Relaxed structures: Ba2Ga3Si

One point defect at a time was put into Ba2Ga3Si: Ga-on-Si antisite; Ga vacancy (site 1 of 2). The perfect cell has 24 atoms. Its lattice was held, and the atoms relaxed.

Ba2Ga3Si (Fmmm), relaxed in r2SCAN:
{"group": "Fmmm", "cell": {"a": 8.669, "b": 10.273, "c": 15.008}, "sites": [["Ba", "8f", 0.25, 0.25, 0.25], ["Ba", "8h", 0, 0.2436, 0], ["Ga", "8i", 0, 0, 0.3326], ["Ga", "16n", 0.2495, 0, 0.0841], ["Si", "8i", 0, 0, 0.1673]]}

Ba2Ga3Si (Fmmm), relaxed in PBEsol:
{"group": "Fmmm", "cell": {"a": 8.606, "b": 10.032, "c": 14.913}, "sites": [["Ba", "8f", 0.25, 0.25, 0.25], ["Ba", "8h", 0, 0.245, 0], ["Ga", "8i", 0, 0, 0.3324], ["Ga", "16n", 0.2488, 0, 0.0844], ["Si", "8i", 0, 0, 0.1673]]}

Ba2Ga3Si (Fmmm), relaxed in r2SCAN+D4+SOC:
{"group": "Fmmm", "cell": {"a": 8.641, "b": 10.217, "c": 14.961}, "sites": [["Ba", "8f", 0.25, 0.25, 0.25], ["Ba", "8h", 0, 0.2439, 0], ["Ga", "8i", 0, 0, 0.3326], ["Ga", "16n", 0.2494, 0, 0.0841], ["Si", "8i", 0, 0, 0.1673]]}

A neutral Ga-on-Si antisite in Ba2Ga3Si (Fmmm), 24-atom cell, relaxed in r2SCAN:
24
Lattice="8.6695 0 0 0 5.1365 -7.5042 0 5.1365 7.5042" pbc="T T T"
Ga 2.152 5.136 -6.24
Ga 6.518 5.136 -6.24
Si 0 5.136 -4.998
Ga 4.335 5.136 -4.991
Ba 2.152 2.575 -3.743
Ba 6.518 2.575 -3.743
Ba 2.152 7.698 -3.743
Ba 6.518 7.698 -3.743
Ga 0 5.136 -2.534
Si 4.335 5.136 -2.509
Ga 2.163 5.136 -1.268
Ga 6.506 5.136 -1.268
Ba 0 2.527 0.006
Ba 4.335 2.615 -0.022
Ba 0 7.746 0.006
Ba 4.335 7.658 -0.022
Ga 2.169 5.136 1.253
Ga 6.501 5.136 1.253
Ga 0 5.136 2.508
Ga 4.335 5.136 2.516
Si 0 5.136 4.995
Ga 4.335 5.136 5.003
Ga 2.159 5.136 6.259
Ga 6.51 5.136 6.259

A neutral Ga-on-Si antisite in Ba2Ga3Si (Fmmm), 24-atom cell, relaxed in PBEsol:
24
Lattice="8.6057 0 0 0 5.0159 -7.4566 0 5.0159 7.4566" pbc="T T T"
Ga 2.133 5.016 -6.197
Ga 6.473 5.016 -6.197
Si 0 5.016 -4.968
Ga 4.303 5.016 -4.956
Ba 2.135 2.513 -3.718
Ba 6.47 2.513 -3.718
Ba 2.135 7.519 -3.718
Ba 6.47 7.519 -3.718
Ga 0 5.016 -2.522
Si 4.303 5.016 -2.495
Ga 2.151 5.016 -1.264
Ga 6.455 5.016 -1.264
Ba 0 2.475 0.002
Ba 4.303 2.547 -0.02
Ba 4.303 7.484 -0.02
Ba 0 7.557 0.002
Ga 2.152 5.016 1.243
Ga 6.454 5.016 1.243
Ga 0 5.016 2.496
Ga 4.303 5.016 2.502
Si 0 5.016 4.963
Ga 4.303 5.016 4.974
Ga 2.139 5.016 6.218
Ga 6.466 5.016 6.218

A neutral Ga-on-Si antisite in Ba2Ga3Si (Fmmm), 24-atom cell, relaxed in r2SCAN+D4+SOC:
24
Lattice="8.6411 0 0 0 5.1085 -7.4803 0 5.1085 7.4803" pbc="T T T"
Ga 2.145 5.108 -6.221
Ga 6.496 5.108 -6.221
Si 0 5.108 -4.982
Ga 4.321 5.108 -4.975
Ba 2.145 2.56 -3.732
Ba 6.496 2.56 -3.732
Ba 2.145 7.657 -3.732
Ba 6.496 7.657 -3.732
Ga 0 5.108 -2.526
Si 4.321 5.108 -2.501
Ga 2.156 5.108 -1.264
Ga 6.485 5.108 -1.264
Ba 0 2.515 0.006
Ba 4.321 2.599 -0.021
Ba 4.321 7.618 -0.021
Ba 0 7.702 0.006
Ga 2.161 5.108 1.249
Ga 6.48 5.108 1.249
Ga 0 5.108 2.5
Ga 4.321 5.108 2.508
Si 0 5.108 4.979
Ga 4.321 5.108 4.988
Ga 2.152 5.108 6.239
Ga 6.489 5.108 6.239

A neutral Ga vacancy (site 1 of 2) in Ba2Ga3Si (Fmmm), 24-atom cell, relaxed in r2SCAN:
23
Lattice="8.6695 0 0 0 5.1365 -7.5042 0 5.1365 7.5042" pbc="T T T"
Ga 2.125 5.136 -6.186
Ga 6.545 5.136 -6.186
Ga 4.335 5.136 -4.958
Si 0 5.136 -4.949
Ga 0 5.136 -2.535
Si 4.335 5.136 -2.502
Ga 2.169 5.136 -1.309
Ga 6.5 5.136 -1.309
Ba 4.335 2.527 -0.044
Ba 0 2.579 0.027
Ba 0 7.694 0.027
Ba 4.335 7.746 -0.044
Ga 2.214 5.136 1.207
Ga 6.455 5.136 1.207
Si 4.335 5.136 2.396
Ga 0 5.136 2.486
Ba 2.213 2.665 3.769
Ba 6.456 2.665 3.769
Ba 2.213 7.608 3.769
Ba 6.456 7.608 3.769
Si 0 5.136 4.978
Ga 2.05 5.136 6.319
Ga 6.62 5.136 6.319

A neutral Ga vacancy (site 1 of 2) in Ba2Ga3Si (Fmmm), 24-atom cell, relaxed in PBEsol:
23
Lattice="8.6057 0 0 0 5.0159 -7.4566 0 5.0159 7.4566" pbc="T T T"
Ga 2.113 5.016 -6.149
Ga 6.493 5.016 -6.149
Si 0 5.016 -4.925
Ga 4.303 5.016 -4.921
Ga 0 5.016 -2.519
Si 4.303 5.016 -2.48
Ga 2.156 5.016 -1.297
Ga 6.45 5.016 -1.297
Ba 0 2.515 0.02
Ba 4.303 2.466 -0.04
Ba 0 7.517 0.02
Ba 4.303 7.566 -0.04
Ga 2.195 5.016 1.208
Ga 6.41 5.016 1.208
Si 4.303 5.016 2.404
Ga 0 5.016 2.474
Ba 2.198 2.596 3.744
Ba 6.408 2.596 3.744
Ba 2.198 7.436 3.744
Ba 6.408 7.436 3.744
Si 0 5.016 4.947
Ga 2.072 5.016 6.256
Ga 6.533 5.016 6.256

A neutral Ga vacancy (site 1 of 2) in Ba2Ga3Si (Fmmm), 24-atom cell, relaxed in r2SCAN+D4+SOC:
23
Lattice="8.6411 0 0 0 5.1085 -7.4803 0 5.1085 7.4803" pbc="T T T"
Ga 2.119 5.108 -6.167
Ga 6.522 5.108 -6.167
Si 0 5.108 -4.935
Ga 4.321 5.108 -4.943
Ga 0 5.108 -2.527
Si 4.321 5.108 -2.494
Ga 2.162 5.108 -1.304
Ga 6.479 5.108 -1.304
Ba 4.321 2.511 -0.047
Ba 0 2.565 0.027
Ba 0 7.652 0.027
Ba 4.321 7.706 -0.047
Ga 2.206 5.108 1.204
Ga 6.435 5.108 1.204
Si 4.321 5.108 2.394
Ga 0 5.108 2.479
Ba 2.209 2.65 3.758
Ba 6.432 2.65 3.758
Ba 2.209 7.567 3.758
Ba 6.432 7.567 3.758
Si 0 5.108 4.963
Ga 2.051 5.108 6.295
Ga 6.59 5.108 6.295
